Crystal record: Pd4Ni3 (R-3m)

The starting structure is that of Pd (Fm-3m), with 3/7 of the Pd replaced by Ni in one ordered arrangement.

We optimised the atoms and lattice with plane-wave PBEsol, keeping the symmetry. We then ran r2SCAN+rVV10 on the result. For comparison we relaxed it with the machine-learned potential MACE-MPA-0.

Computing times, on virtual CPUs of a shared Intel Xeon (Granite Rapids) server
Method | k-points | One run
PBEsol | 14×14×14 | 2.1 min on 12 CPUs
r2SCAN+rVV10 | 14×14×14 | 3 min on 8 CPUs
MACE-MPA-0 | n/a | under 1 s on 1 CPU
One run is the wall time to compute the 7-atom cell from scratch, at fixed geometry with those k-points, plus any analysis of its bands, orbitals and charges, which differs between methods.

Bulk Pd4Ni3 was computed with parallel spins. At its relaxed geometry under PBEsol, one antiparallel start ends about 75 meV per magnetic atom higher, and no other order was tried. The k-mesh alone can make changes of about 3% in the density of states, so its trend here is hardly resolved.

The crystal is trigonal (R-3m). Its primitive cell in JSON:
{"lattice_angstrom": [[-1.333, -2.3088, 0.0], [2.666, 0.0, 0.0], [0.0, 1.5392, 14.7763]], "species": ["Ni", "Ni", "Ni", "Pd", "Pd", "Pd", "Pd"], "fractional": [[0.7084, 0.8542, 0.5626], [0.2916, 0.1458, 0.4374], [0.0, 0.0, 0.0], [0.1355, 0.5678, 0.7033], [0.8645, 0.4322, 0.2967], [0.4263, 0.7132, 0.1395], [0.5737, 0.2868, 0.8605]]}

At 0 K, MACE-MPA-0 finds no imaginary vibration at the zone centre. In PBEsol it is unstable against its elements.

Formation energy (eV/atom): PBEsol gives 0.061, MACE-MPA-0 gives 0.057
Spin moment per atom (μB): PBEsol gives 0.50, r2SCAN+rVV10 gives 0.57
Volume per atom (Å³): PBEsol gives 12.99, MACE-MPA-0 gives 13.67
Bulk modulus (GPa): MACE-MPA-0 gives 170

It has no band gap in PBEsol, and the states at the Fermi level are mainly Ni d and Pd d.